Relaxed structures: Pd7SnP2

Films of Pd7SnP2 with (110) faces were cut to different thicknesses. Each has the bulk's composition, and bare surfaces. Indices refer to the conventional cell of the ordered crystal (Fmmm). On the tetragonal axes of the simpler crystal in which Pd and Sn aren't told apart, (110) is of the type {100}. The in-plane lattice was held at the bulk's, and all atoms relaxed.

The (110) surface of Pd7SnP2 (Fmmm), 4.0 Å film, relaxed in r2SCAN:
20
Lattice="19.4985 0 0 0 3.9911 0 0 0 14.9778" pbc="T T F"
Pd 9.749 1.983 6.239
Pd 7.665 3.979 6.328
Pd 11.833 3.979 6.328
P 6.338 1.983 6.525
P 13.161 1.983 6.525
Pd 4.992 3.979 6.619
Pd 14.506 3.979 6.619
Pd 1.904 3.979 6.687
Pd 17.594 3.979 6.687
Sn 0 1.983 6.872
Sn 9.749 3.979 8.106
Pd 7.845 1.983 8.291
Pd 11.654 1.983 8.291
Pd 4.757 1.983 8.359
Pd 14.742 1.983 8.359
P 3.412 3.979 8.453
P 16.087 3.979 8.453
Pd 2.084 1.983 8.65
Pd 17.415 1.983 8.65
Pd 0 3.979 8.739

The (110) surface of Pd7SnP2 (Fmmm), 4.0 Å film, relaxed in PBEsol:
20
Lattice="19.3711 0 0 0 3.961 0 0 0 14.9778" pbc="T T F"
Pd 9.686 1.968 6.303
Pd 7.623 3.949 6.363
Pd 11.748 3.949 6.363
P 6.303 1.968 6.537
P 13.068 1.968 6.537
Pd 4.959 3.949 6.617
Pd 14.412 3.949 6.617
Pd 1.908 3.949 6.662
Pd 17.464 3.949 6.662
Sn 0 1.968 6.813
Sn 9.686 3.949 8.165
Pd 7.778 1.968 8.316
Pd 11.593 1.968 8.316
Pd 4.726 1.968 8.36
Pd 14.645 1.968 8.36
P 3.383 3.949 8.44
P 15.988 3.949 8.44
Pd 2.063 1.968 8.615
Pd 17.308 1.968 8.615
Pd 0 3.949 8.675

The (110) surface of Pd7SnP2 (Fmmm), 5.9 Å film, relaxed in r2SCAN:
30
Lattice="19.4985 0 0 0 3.9911 0 0 0 16.9556" pbc="T T F"
Sn 0 1.979 6.527
P 6.389 1.979 6.503
P 13.109 1.979 6.503
Pd 7.672 3.975 6.488
Pd 11.827 3.975 6.488
Pd 1.958 3.975 6.592
Pd 4.976 3.975 6.637
Pd 14.522 3.975 6.637
Pd 17.541 3.975 6.592
Pd 9.749 1.979 6.677
Pd 2.095 1.979 8.478
Pd 4.831 1.979 8.478
Pd 7.613 1.979 8.478
Pd 11.886 1.979 8.478
Pd 14.668 1.979 8.478
Pd 17.403 1.979 8.478
Pd 0 3.975 8.478
P 3.416 3.975 8.478
Sn 9.749 3.975 8.478
P 16.082 3.975 8.478
Pd 9.749 1.979 10.279
Pd 4.976 3.975 10.319
Pd 14.522 3.975 10.319
Sn 0 1.979 10.428
Pd 1.958 3.975 10.363
Pd 17.541 3.975 10.363
P 6.389 1.979 10.452
P 13.109 1.979 10.452
Pd 7.672 3.975 10.468
Pd 11.827 3.975 10.468

The (110) surface of Pd7SnP2 (Fmmm), 5.9 Å film, relaxed in PBEsol:
30
Lattice="19.3711 0 0 0 3.961 0 0 0 16.9556" pbc="T T F"
Sn 0 1.964 6.53
P 6.347 1.964 6.507
P 13.024 1.964 6.507
Pd 7.626 3.945 6.502
Pd 11.745 3.945 6.502
Pd 1.954 3.945 6.608
Pd 4.947 3.945 6.643
Pd 14.424 3.945 6.643
Pd 17.417 3.945 6.608
Pd 9.686 1.964 6.684
Pd 2.083 1.964 8.478
Pd 4.805 1.964 8.478
Pd 7.564 1.964 8.478
Pd 11.807 1.964 8.478
Pd 14.567 1.964 8.478
Pd 17.289 1.964 8.478
Pd 0 3.945 8.478
P 3.405 3.945 8.478
Sn 9.686 3.945 8.478
P 15.967 3.945 8.478
Pd 9.686 1.964 10.272
Pd 1.954 3.945 10.348
Pd 4.947 3.945 10.312
Pd 14.424 3.945 10.312
Pd 17.417 3.945 10.348
Sn 0 1.964 10.426
P 6.347 1.964 10.449
P 13.024 1.964 10.449
Pd 7.626 3.945 10.453
Pd 11.745 3.945 10.453

The (110) surface of Pd7SnP2 (Fmmm), 7.9 Å film, relaxed in r2SCAN:
40
Lattice="19.4985 0 0 0 3.9911 0 0 0 18.9333" pbc="T T F"
Sn 0 1.975 6.497
P 6.377 1.975 6.511
P 13.122 1.975 6.511
Pd 1.818 3.971 6.544
Pd 7.689 3.971 6.496
Pd 11.809 3.971 6.496
Pd 17.681 3.971 6.544
Pd 9.749 1.975 6.644
Pd 5.01 3.971 6.652
Pd 14.488 3.971 6.652
P 3.363 3.971 8.34
P 16.135 3.971 8.34
Sn 9.749 3.971 8.384
Pd 2.046 1.975 8.451
Pd 4.814 1.975 8.511
Pd 7.588 1.975 8.517
Pd 11.91 1.975 8.517
Pd 14.685 1.975 8.511
Pd 17.453 1.975 8.451
Pd 0 3.971 8.647
Pd 9.749 1.975 10.287
Pd 2.161 3.971 10.416
Pd 4.935 3.971 10.423
Pd 14.563 3.971 10.423
Pd 17.337 3.971 10.416
Sn 0 1.975 10.55
Pd 7.704 3.971 10.483
Pd 11.795 3.971 10.483
P 6.386 1.975 10.594
P 13.113 1.975 10.594
Pd 4.739 1.975 12.281
Pd 14.76 1.975 12.281
Pd 0 3.971 12.29
Pd 2.06 1.975 12.438
Pd 7.931 1.975 12.389
Pd 11.567 1.975 12.389
Pd 17.439 1.975 12.438
P 3.372 3.971 12.422
Sn 9.749 3.971 12.437
P 16.126 3.971 12.422

The (110) surface of Pd7SnP2 (Fmmm), 7.9 Å film, relaxed in PBEsol:
40
Lattice="19.3711 0 0 0 3.961 0 0 0 18.9333" pbc="T T F"
Sn 0 1.96 6.517
P 6.343 1.96 6.518
P 13.029 1.96 6.518
Pd 7.645 3.941 6.511
Pd 11.726 3.941 6.511
Pd 1.831 3.941 6.573
Pd 17.54 3.941 6.573
Pd 9.686 1.96 6.659
Pd 4.98 3.941 6.668
Pd 14.391 3.941 6.668
P 3.357 3.941 8.362
Sn 9.686 3.941 8.402
P 16.014 3.941 8.362
Pd 2.041 1.96 8.465
Pd 4.793 1.96 8.519
Pd 7.544 1.96 8.522
Pd 11.827 1.96 8.522
Pd 14.578 1.96 8.519
Pd 17.33 1.96 8.465
Pd 0 3.941 8.639
Pd 9.686 1.96 10.294
Pd 2.141 3.941 10.411
Pd 4.892 3.941 10.414
Pd 14.479 3.941 10.414
Pd 17.23 3.941 10.411
Sn 0 1.96 10.531
Pd 7.645 3.941 10.468
Pd 11.726 3.941 10.468
P 6.329 1.96 10.571
P 13.043 1.96 10.571
Pd 4.706 1.96 12.266
Pd 14.666 1.96 12.266
Pd 0 3.941 12.275
Pd 2.04 1.96 12.422
Pd 7.855 1.96 12.36
Pd 11.517 1.96 12.36
Pd 17.331 1.96 12.422
P 3.343 3.941 12.415
Sn 9.686 3.941 12.416
P 16.028 3.941 12.415
